Crystal record: HfPbGe2O8 (Cmm2)

This crystal was derived from HfSnGe2O8 (Cmm2; itself made from SnO2 by substitution) by replacing Sn by Pb.

We optimised the atoms and lattice with plane-wave r2SCAN in our DFT code, keeping the symmetry. We then ran the hybrid HSE06 (VASP) on the result.

Computing times, on virtual CPUs of a shared AMD EPYC server
Method | k-points | One run
r2SCAN (our DFT code) | 5×5×4 | 56 s on 1 CPU
mBEEF (VASP) | 5×5×4 | not given
r2SCAN+rVV10 (our DFT code) | 5×5×4 | 86 s on 2 CPUs
HSE06 (VASP) | 3×3×2 | not given
One run is the wall time to compute the 12-atom cell from scratch, at fixed geometry with those k-points, plus any analysis of its bands, orbitals and charges, which differs between methods.

Spin-orbit coupling is left out of the properties listed below, though the crystal holds Pb. For the thermal conductivity, force constants were fitted to randomly displaced supercells, with k-meshes of their own, for the phonons' Boltzmann equation with three-phonon, four-phonon and isotope scattering. The crystal is perfect, ordered and at its 0 K volume, and conduction and scattering by electrons are left out. With r2SCAN or PBEsol, half of about 90 measured crystals came within a fifth and nine in ten within a factor of 2, not counting the softest and most anharmonic, for which no value is given. Heat that tunnels between modes is added, by Wigner's formula. A random alloy can conduct several times less than an ordered one, and tens of times less if its masses differ widely. A learned potential lacks long-range dipole forces, and is typically 10 to 25% from DFT.

The crystal is orthorhombic (Cmm2). Its primitive cell in POSCAR format:
HfPbGe2O8
1.0
3.2888 -3.2845 0
3.2888 3.2845 0
0 0 6.2234
O Ge Pb Hf
8 2 1 1
Direct
0.178 0.178 0.2706
0.822 0.822 0.2706
0.6883 0.3117 0.9695
0.3117 0.6883 0.9695
0.2017 0.2017 0.735
0.7983 0.7983 0.735
0.7047 0.2953 0.5254
0.2953 0.7047 0.5254
0.5 0.5 0.7415
0 0 0.5121
0.5 0.5 0.2564
0 0 0.989

Property | r2SCAN | HSE06
Band gap (eV) | 1.42 | 2.53
Formation energy (eV/atom) | −2.006 | n/a
Volume per atom (Å³) | 11.20 | n/a
Mean lattice thermal conductivity at 300 K (W/(m K)) | 10.3 | n/a

In r2SCAN the gap is direct; the valence edge is mainly O p; the conduction edge is mainly Pb s, O s and O p. Local-orbital vdW-DF-cx in the program SIESTA disagrees on the band gap, giving 0.68 eV.

At 0 K, r2SCAN finds no imaginary vibration at the zone centre.